Relaxed structures: TaV2W3

In TaV2W3, every Ta atom was replaced by Zr, Nb or Hf. Each began in the structure of TaV2W3, and the atoms and the lattice relaxed within its symmetry.

ZrV2W3 (Cmmm), held on the lattice of TaV2W3, relaxed in LDA (VASP):
{"group": "Cmmm", "cell": {"a": 3.101, "b": 4.449, "c": 12.883}, "sites": [["V", "4k", 0, 0, 0.3422], ["W", "2c", 0, 0.5, 0.5], ["W", "4l", 0, 0.5, 0.1863], ["Zr", "2a", 0, 0, 0]]}
